LaPSe (Pnma)

This crystal was modelled from LaPS (Pnma) by replacing S by Se.

How was it computed?
VASP relaxed the cell in r2SCAN, with PBE PAW potentials (P, Se, La), a 450 eV cutoff, Gaussian smearing of 0.02 eV. A copy was also relaxed with the hybrid HSE06 (VASP) and PBEsol (VASP).

Computing times, on virtual CPUs of a shared AMD EPYC server
Method | k-points | One run
r2SCAN (VASP) | 4×4×1 | 3.3 min on 16 CPUs
PBEsol (VASP) | 4×4×1 | 4.3 min on 8 CPUs
SCAN (VASP) | 4×4×1 | 11 min on 6 CPUs
HSE06 (VASP) | 2×2×1 | 6.8 min on 16 CPUs
PBE0 (VASP) | 2×2×1 | 5.8 min on 12 CPUs
One run is the wall time to compute the 24-atom cell from scratch, at fixed geometry with those k-points, plus any analysis of its bands, orbitals and charges, which differs between methods. Semilocal runs correct the energies, forces and stresses of HSE06 (VASP) for a coarse k-mesh, and a single run's time leaves them out.

The formation energy's elemental references include orthorhombic P. The HSE06 k-mesh is coarse, which can put its gap about 0.1 eV off.

Where are the atoms?
data_LaPSe
_symmetry_space_group_name_H-M 'Pnma'
_symmetry_Int_Tables_number 62
_cell_length_a 5.889
_cell_length_b 5.766
_cell_length_c 17.733
_cell_angle_alpha 90
_cell_angle_beta 90
_cell_angle_gamma 90
loop_
_atom_site_label
_atom_site_fract_x
_atom_site_fract_y
_atom_site_fract_z
P1 0.1818 0.0537 0.4966
Se1 0.014 0.25 0.6896
Se2 0.4876 0.25 0.3211
La1 0.0159 0.25 0.8693
La2 0.4834 0.25 0.1458

What does the calculation predict?
Property | r2SCAN | HSE06 | PBEsol
Band gap (eV) | 0.70 | 0.96 | 0.48
Formation energy (eV/atom) | −1.788 | −1.755 | −1.568
Volume per atom (Å³) | 25.09 | 24.69 | 23.92
Harmonic-mean electron mass (m_e) | n/a | n/a | 0.340
Harmonic-mean hole mass (m_e) | n/a | n/a | 3.98

In r2SCAN the gap is indirect; the valence edge is mainly P p and La d; the conduction edge is mainly La d. PBE0 typically makes a semiconductor's gap 0.5 eV too wide. The hybrid PBE0 in the program VASP disagrees on the band gap, giving 1.53 eV.

What is known of its stability?
At 0 K, the machine-learned potential PET-OMAD-S+D3(BJ) finds no imaginary vibration at the zone centre.